W2MoReS8 (Pmm2)

The starting structure is that of MoS2 (P6_3/mmc), with 1/2 of the Mo replaced by W and 1/4 of the Mo replaced by Re in one ordered arrangement.

Structure relaxed by PBE+D3(BJ) in a DFT program.

Computing times, on virtual CPUs of a shared Intel Xeon (Granite Rapids) server
Method | k-points | One run
PBE+D3(BJ) | 9×3×6 | 2 min on 1 CPU
r2SCAN | 9×3×6 | 80 s on 1 CPU
One run is the wall time to compute the 12-atom cell from scratch, at fixed geometry with those k-points, plus any analysis of its bands, orbitals and charges, which differs between methods.

The density of states is a broadened average over interpolated bands, and can be 20% or more from the value at the Fermi level itself. The formation energy's elemental references include the S8 molecule.

The crystal is orthorhombic (Pmm2). Its primitive cell in fractional coordinates:
a, b, c = 3.138, 12.107, 5.461 Å; α, β, γ = 90°, 90°, 90°
S 0 0.3655 0.1676
S 0.5 0.1304 0.3332
S 0 0.6345 0.1676
S 0.5 0.8696 0.3332
S 0.5 0.3754 0.6661
S 0 0.1305 0.8329
S 0.5 0.6246 0.6661
S 0 0.8695 0.8329
Mo 0.5 0.5 0.3148
W 0 0 0.1659
W 0.5 0 0.6663
Re 0 0.5 0.8532

At 0 K, PBE+D3(BJ) finds no imaginary vibration at the zone centre.

Property | PBE+D3(BJ)
Formation energy (eV/atom) | −0.838
Volume per atom (Å³) | 17.29
Bulk modulus (GPa) | 58
Density of states within 0.4 eV of E_F (states/eV per atom) | 0.23
Shear modulus (GPa) | 44
Highest phonon at Γ (cm⁻¹) | 432

It has no band gap in PBE+D3(BJ), and the states at the Fermi level are mainly Re d, S p and Mo d. The tight-binding model GFN1-xTB disagrees on the shear modulus, giving 25 GPa.